Crystal record: Nb2AgRuIr2Cu2 (Pmmm)

Nb2AgRuIr2Cu2 was derived from NbRuIrCu (Pmmm) by making a 1 + 1 superlattice of Ru and Ag (001) planes ({100} on the underlying tetragonal axes).

r2SCAN: meta-GGA DFT (VASP), gave the structure
PET-MAD-S 1.6: machine-learned potential, relaxed for itself
PBEsol: all-electron DFT (FLEUR), at the r2SCAN geometry

Computing times, on virtual CPUs of a shared Intel Xeon server
Method | k-points | One run
r2SCAN (VASP) | 10×10×5 | not given
r2SCAN (GPAW) | 10×10×5 | 3.9 min on 8 CPUs
PBEsol (FLEUR) | 10×10×5 | not given
mBEEF (VASP) | 10×10×5 | not given
PET-MAD-S 1.6 | n/a | under 1 s on 1 CPU
One run is the wall time to compute the 8-atom cell from scratch, at fixed geometry with those k-points, plus any analysis of its bands, orbitals and charges, which differs between methods.

The density of states is a broadened average over interpolated bands, and can be 20% or more from the value at the Fermi level itself.

Property | r2SCAN | PET-MAD-S 1.6 | PBEsol
Formation energy (eV/atom) | −0.109 | −0.056 | n/a
Volume per atom (Å³) | 14.64 | 14.71 | n/a
Bulk modulus (GPa) | n/a | 207 | n/a
Density of states within 0.4 eV of E_F (states/eV per atom) | 0.59 | n/a | 0.64

It has no band gap in r2SCAN.

At 0 K, PET-MAD-S 1.6 finds it unstable, with imaginary vibration in a supercell of 32 atoms (down to 58i cm⁻¹).

data_Nb2AgRuIr2Cu2
_symmetry_space_group_name_H-M 'Pmmm'
_symmetry_Int_Tables_number 47
_cell_length_a 3.675
_cell_length_b 4.101
_cell_length_c 7.772
_cell_angle_alpha 90
_cell_angle_beta 90
_cell_angle_gamma 90
loop_
_atom_site_label
_atom_site_fract_x
_atom_site_fract_y
_atom_site_fract_z
Cu1 0 0.5 0.2524
Nb1 0 0 0
Nb2 0 0 0.5
Ag1 0.5 0.5 0
Ru1 0.5 0.5 0.5
Ir1 0.5 0 0.2484